Computed properties of Ti4AlPbC2 (P-6m2)

Ti4AlPbC2 was derived from Ti4AlGeC2 (P-6m2; itself made from Ti2AlC by substitution) by replacing Ge by Pb.

We optimised the atoms and lattice with plane-wave r2SCAN in VASP, keeping the symmetry. For comparison we relaxed it with PBEsol (Quantum ESPRESSO), the machine-learned potential PET-OMat-S and LAK (VASP).

Computing times, on virtual CPUs of a shared Intel Xeon server
Method | k-points | One run
r2SCAN (VASP) | 14×14×3 | not given
r2SCAN (GPAW) | 14×14×3 | 2.2 min on 8 CPUs
PBEsol (Quantum ESPRESSO) | 14×14×3 | not given
LAK (VASP) | 14×14×3 | not given
PET-OMat-S | n/a | under 1 s on 1 CPU
One run is the wall time to compute the 8-atom cell from scratch, at fixed geometry with those k-points, plus any analysis of its bands, orbitals and charges, which differs between methods.

The formation energy's elemental references include diamond-cubic C. The density of states is a broadened average over interpolated bands, and can be 20% or more from the value at the Fermi level itself.

The crystal is hexagonal (P-6m2). Its primitive cell in POSCAR format:
Ti4AlPbC2
1.0
3.1402 0 0
-1.5701 2.7195 0
0 0 13.7963
C Al Ti Pb
2 1 4 1
Direct
0.6667 0.3333 0.7549
0.6667 0.3333 0.2451
0.3333 0.6667 0
0 0 0.8375
0.3333 0.6667 0.3247
0.3333 0.6667 0.6753
0 0 0.1625
0 0 0.5

Property | Method and value
Formation energy (eV/atom) | r2SCAN gives −0.757, PBEsol gives −0.713, PET-OMat-S gives −0.654, LAK gives −0.635
Volume per atom (Å³) | r2SCAN gives 14.73, PBEsol gives 14.39, PET-OMat-S gives 14.93, LAK gives 15.13
Bulk modulus (GPa) | PET-OMat-S gives 127
Density of states at E_F (states/eV per atom) | r2SCAN gives 0.33, PBEsol gives 0.35, LAK gives 0.34

It has no band gap in r2SCAN, and the states at the Fermi level are mainly Ti d.

At 0 K, PET-OMat-S finds no imaginary vibration in a supercell of 32 atoms.